Relaxed structures: GeSiO4

In GeSiO4, every Ge atom was replaced by Ti, Zr, Sn or Hf. Each began in the structure of GeSiO4, and the atoms and the lattice relaxed within its symmetry.

HfSiO4 (Pmc21), relaxed in PBE (GPAW):
{"group": "Pmc2_1", "cell": {"a": 5.99, "b": 8.327, "c": 4.201}, "sites": [["Hf", "2a", 0, 0.1534, 0.7381], ["O", "2a", 0, 0.0963, 0.2404], ["O", "2b", 0.5, 0.4266, 0.2076], ["O", "4c", 0.2746, 0.279, 0.7448], ["Si", "2b", 0.5, 0.3825, 0.8242]]}

SnSiO4 (P21), held on the lattice of GeSiO4, relaxed in PBE (GPAW):
{"group": "P2_1", "cell": {"a": 5.064, "b": 5.1, "c": 7.135, "beta": 90.28}, "sites": [["O", "2a", 0.0311, 0.8007, 0.1049], ["O", "2a", 0.0897, 0.7985, 0.6295], ["O", "2a", 0.4598, 0.2555, 0.185], ["O", "2a", 0.4769, 0.1361, 0.5551], ["Si", "2a", 0.4105, 0.8305, 0.6095], ["Sn", "2a", 0.085, 0.1787, 0.1428]]}
